Relaxed structures: PtNiAl2

One point defect at a time was put into PtNiAl2: Ni vacancy; Pt vacancy; Al-on-Pt antisite. The perfect cell has 36 atoms. Its lattice was held, and the atoms relaxed.

A neutral Ni vacancy in PtNiAl2 (I-4m2), 36-atom cell, relaxed in r2SCAN (our DFT code):
{"group": "I-4m2", "cell": {"a": 10.844, "c": 8.084}, "sites": [["Al", "2b", 0, 0, 0.5], ["Al", "2d", 0, 0.5, 0.75], ["Al", "8g", 0.1615, 0.1615, 0], ["Al", "8h", 0.1681, 0.3319, 0.25], ["Al", "8i", 0, 0.1706, 0.7404], ["Al", "8i", 0, 0.3362, 0.4961], ["Ni", "8g", 0.169, 0.169, 0.5], ["Ni", "8i", 0, 0.3273, 0.0019], ["Pt", "2c", 0, 0.5, 0.25], ["Pt", "8h", 0.1656, 0.3344, 0.75], ["Pt", "8i", 0, 0.1601, 0.2484]]}

A neutral Ni vacancy in PtNiAl2 (I-4m2), 36-atom cell, relaxed in PBEsol (our DFT code):
{"group": "I-4m2", "cell": {"a": 10.828, "c": 8.071}, "sites": [["Al", "2b", 0, 0, 0.5], ["Al", "2d", 0, 0.5, 0.75], ["Al", "8g", 0.1613, 0.1613, 0], ["Al", "8h", 0.1681, 0.3319, 0.25], ["Al", "8i", 0, 0.1704, 0.7408], ["Al", "8i", 0, 0.3361, 0.4963], ["Ni", "8g", 0.1691, 0.1691, 0.5], ["Ni", "8i", 0, 0.3275, 0.0018], ["Pt", "2c", 0, 0.5, 0.25], ["Pt", "8h", 0.1656, 0.3344, 0.75], ["Pt", "8i", 0, 0.1607, 0.2489]]}

A neutral Pt vacancy in PtNiAl2 (I-4m2), 36-atom cell, relaxed in r2SCAN (our DFT code):
{"group": "I-4m2", "cell": {"a": 10.844, "c": 8.084}, "sites": [["Al", "2b", 0, 0, 0.5], ["Al", "2d", 0, 0.5, 0.75], ["Al", "8g", 0.1715, 0.1715, 0], ["Al", "8h", 0.1506, 0.3494, 0.25], ["Al", "8i", 0, 0.1609, 0.757], ["Al", "8i", 0, 0.3252, 0.5137], ["Ni", "2a", 0, 0, 0], ["Ni", "8g", 0.1605, 0.1605, 0.5], ["Ni", "8i", 0, 0.3532, 0.0003], ["Pt", "8h", 0.1734, 0.3266, 0.75], ["Pt", "8i", 0, 0.1765, 0.2416]]}

A neutral Pt vacancy in PtNiAl2 (I-4m2), 36-atom cell, relaxed in PBEsol (our DFT code):
{"group": "I-4m2", "cell": {"a": 10.828, "c": 8.071}, "sites": [["Al", "2b", 0, 0, 0.5], ["Al", "2d", 0, 0.5, 0.75], ["Al", "8g", 0.1716, 0.1716, 0], ["Al", "8h", 0.1499, 0.3501, 0.25], ["Al", "8i", 0, 0.1612, 0.7573], ["Al", "8i", 0, 0.3253, 0.5139], ["Ni", "2a", 0, 0, 0], ["Ni", "8g", 0.1606, 0.1606, 0.5], ["Ni", "8i", 0, 0.3521, 0.9997], ["Pt", "8h", 0.1736, 0.3264, 0.75], ["Pt", "8i", 0, 0.176, 0.2418]]}

A neutral Al-on-Pt antisite in PtNiAl2 (I-4m2), 36-atom cell, relaxed in r2SCAN (our DFT code):
{"group": "I-4m2", "cell": {"a": 10.844, "c": 8.084}, "sites": [["Al", "2b", 0, 0, 0.5], ["Al", "2c", 0, 0.5, 0.25], ["Al", "2d", 0, 0.5, 0.75], ["Al", "8g", 0.1669, 0.1669, 0], ["Al", "8h", 0.1712, 0.3288, 0.25], ["Al", "8i", 0, 0.1623, 0.752], ["Al", "8i", 0, 0.3236, 0.5056], ["Ni", "2a", 0, 0, 0], ["Ni", "8g", 0.1653, 0.1653, 0.5], ["Ni", "8i", 0, 0.3549, 0.0146], ["Pt", "8h", 0.1652, 0.3348, 0.75], ["Pt", "8i", 0, 0.1716, 0.2457]]}

A neutral Al-on-Pt antisite in PtNiAl2 (I-4m2), 36-atom cell, relaxed in PBEsol (our DFT code):
{"group": "I-4m2", "cell": {"a": 10.828, "c": 8.071}, "sites": [["Al", "2b", 0, 0, 0.5], ["Al", "2c", 0, 0.5, 0.25], ["Al", "2d", 0, 0.5, 0.75], ["Al", "8g", 0.1669, 0.1669, 0], ["Al", "8h", 0.1713, 0.3287, 0.25], ["Al", "8i", 0, 0.1625, 0.7522], ["Al", "8i", 0, 0.3236, 0.5057], ["Ni", "2a", 0, 0, 0], ["Ni", "8g", 0.1656, 0.1656, 0.5], ["Ni", "8i", 0, 0.3539, 0.0145], ["Pt", "8h", 0.1651, 0.3349, 0.75], ["Pt", "8i", 0, 0.1713, 0.2461]]}

A neutral Al-on-Pt antisite in PtNiAl2 (I-4m2), 36-atom cell, relaxed in LDA (SIESTA):
{"group": "I-4m2", "cell": {"a": 10.738, "c": 8.01}, "sites": [["Al", "2b", 0, 0, 0.5], ["Al", "2c", 0, 0.5, 0.25], ["Al", "2d", 0, 0.5, 0.75], ["Al", "8g", 0.167, 0.167, 0], ["Al", "8h", 0.1709, 0.3291, 0.25], ["Al", "8i", 0, 0.1627, 0.7523], ["Al", "8i", 0, 0.3236, 0.5054], ["Ni", "2a", 0, 0, 0], ["Ni", "8g", 0.1655, 0.1655, 0.5], ["Ni", "8i", 0, 0.3544, 0.0146], ["Pt", "8h", 0.1652, 0.3348, 0.75], ["Pt", "8i", 0, 0.1711, 0.2459]]}
